Relaxed structures: IrO2

Biaxial strain was applied to IrO2 in the (001) plane. Positive strain is tensile. The atoms and the rest of the lattice relaxed, so that the only stress is the imposed one.

IrO2 (P42/mnm), -1.5% biaxial strain in the (001) plane, relaxed in PBE (VASP):
{"group": "P4_2/mnm", "cell": {"a": 4.472, "c": 3.219}, "sites": [["Ir", "2a", 0, 0, 0], ["O", "4f", 0.1899, 0.8101, 0.5]]}

IrO2 (P42/mnm), -3% biaxial strain in the (001) plane, relaxed in PBE (VASP):
{"group": "P4_2/mnm", "cell": {"a": 4.404, "c": 3.249}, "sites": [["Ir", "2a", 0, 0, 0], ["O", "4f", 0.1881, 0.8119, 0.5]]}

IrO2 (P42/mnm), -4.5% biaxial strain in the (001) plane, relaxed in PBE (VASP):
{"group": "P4_2/mnm", "cell": {"a": 4.336, "c": 3.278}, "sites": [["Ir", "2a", 0, 0, 0], ["O", "4f", 0.1864, 0.8136, 0.5]]}

IrO2 (P42/mnm), -4.5% biaxial strain in the (001) plane, other dimensions held, relaxed in PBE (VASP):
{"group": "P4_2/mnm", "cell": {"a": 4.336, "c": 3.189}, "sites": [["Ir", "2a", 0, 0, 0], ["O", "4f", 0.1883, 0.8117, 0.5]]}
